Computed properties of Ti2SSeTe2 (R3m)

This crystal was modelled from Mo2SSeTe2 (R3m; itself made from MoSe2 by substitution) by replacing Mo by Ti.

Method
Our DFT code relaxed the cell in r2SCAN+D3(BJ), with our DFT code's soft PAW datasets, plane waves to 500 eV, Gaussian smearing of 0.1 eV. That geometry also served for the hybrid HSE06+D3(BJ) (our DFT code) and the hybrid HSE03+SOC (our DFT code). A copy was also relaxed with rVV10 (our DFT code).

Computing times, on virtual CPUs of a shared AMD EPYC server
Method | k-points | One run
r2SCAN+D3(BJ) (our DFT code) | 12×12×12 | 2.1 min on 2 CPUs
r2SCAN+D3(BJ) (VASP) | 12×12×12 | not given
rVV10 (our DFT code) | 12×12×12 | 2.5 min on 1 CPU
r2SCAN (our DFT code) | 12×12×12 | 2.6 min on 1 CPU
HSE06+D3(BJ) (our DFT code) | 7×7×7 | 60 s on 6 CPUs
HSE03+SOC (our DFT code) | 7×7×7 | 3.9 min on 16 CPUs
One run is the wall time to compute the 6-atom cell from scratch, at fixed geometry with those k-points, plus any analysis of its bands, orbitals and charges, which differs between methods.

The formation energy's elemental references include the S8 molecule. HSE03 is the screened hybrid HSE with about the range that was first printed for it, which is shorter than HSE06's.

Structure
The crystal is trigonal (R3m). Its primitive cell in fractional coordinates:
a, b, c = 3.57, 3.57, 13.161 Å; α, β, γ = 90°, 97.8°, 60°
S 0.4114 0.2943 0.117
Se 0.4146 0.7927 0.622
Ti 0.6793 0.6604 0.0189
Ti 0.6723 0.1639 0.5084
Te 0.2422 0.8789 0.3633
Te 0.2475 0.3762 0.8713

Properties
Property | Method and value
Band gap (eV) | r2SCAN+D3(BJ) gives 0.33, HSE06+D3(BJ) gives 0.75, rVV10 gives 0.16, HSE03+SOC gives 0.49
Formation energy (eV/atom) | r2SCAN+D3(BJ) gives −1.030, rVV10 gives −0.859
Volume per atom (Å³) | r2SCAN+D3(BJ) gives 23.92, rVV10 gives 24.73

In r2SCAN+D3(BJ) the gap is indirect; the valence edge is mainly Ti d and Te p; the conduction edge is mainly Ti d.